Crystal record: SrCaMgGa (F-43m)

The starting structure is a calculated one from the Alexandria database (agm001363665).

We optimised the atoms and lattice with plane-wave PBEsol in our DFT code, keeping the symmetry. For comparison we relaxed it with the hybrid HSE06 (our DFT code).

Computing times, on virtual CPUs of a shared AMD EPYC server
Method | k-points | One run
PBEsol (our DFT code) | 8×8×8 | 13 s on 1 CPU
r2SCAN (our DFT code) | 8×8×8 | 22 s on 1 CPU
OFR2 (VASP) | 8×8×8 | not given
HSE06 (our DFT code) | 7×7×7 | 36 s on 4 CPUs
HSEsol (our DFT code) | 7×7×7 | 37 s on 4 CPUs
One run is the wall time to compute the 4-atom cell from scratch, at fixed geometry with those k-points, plus any analysis of its bands, orbitals and charges, which differs between methods.

The plasma energy is the unscreened one, from the bands' slopes on the Fermi surface, which was sampled on a fine grid of its own, and not on the k-mesh. It is not the plasmon's energy, which is shifted by transitions between bands. Among metals that have been measured, Drude fits to optical data mostly come within 10% of such values for simple and noble metals. They are up to about 40% lower for transition metals and their compounds, and lower still for strongly correlated ones. The resistivity is only the part that phonons cause in a perfect, ordered crystal, by the Boltzmann equation with harmonic phonons and no thermal expansion. ABINIT's is scaled to our DFT code's PBEsol plasma energy. In tests, half of 74 compounds measured 1.1 to 2 times r2SCAN's value, or 1.2 to 2.1 times PBEsol's, in part from their defects. A quarter measured more, carbides often several times as much, and a few about a third less than was computed. HSE06 tends to make a metal's bands too wide and its moments too large, so a GGA is often nearer to measurement.

The crystal is cubic (F-43m). Its primitive cell in extended XYZ format, in Å:
4
Lattice="0 3.8447 3.8447 3.8447 0 3.8447 3.8447 3.8447 0" pbc="T T T"
Mg 5.767 5.767 5.767
Ca 3.845 3.845 3.845
Ga 1.922 1.922 1.922
Sr 0 0 0

Formation energy (eV/atom): PBEsol gives −0.227, HSE06 gives −0.212
Volume per atom (Å³): PBEsol gives 28.42, HSE06 gives 29.87
Resistivity from phonons at 300 K (mean over directions), in μΩ cm: PBEsol gives 44.5
Drude plasma energy (mean over directions), in eV: PBEsol gives 4.26

It has no band gap in PBEsol. It has none in HSE06 or HSEsol either. In ABINIT, PBEsol gives a resistivity from phonons at 300 K (mean over directions) of 40.8 μΩ cm.

At 0 K, PBEsol finds no imaginary vibration in a supercell of 32 atoms, though r2SCAN in our DFT code finds an imaginary vibration in a supercell of 32 atoms, which may only come from too few k-points.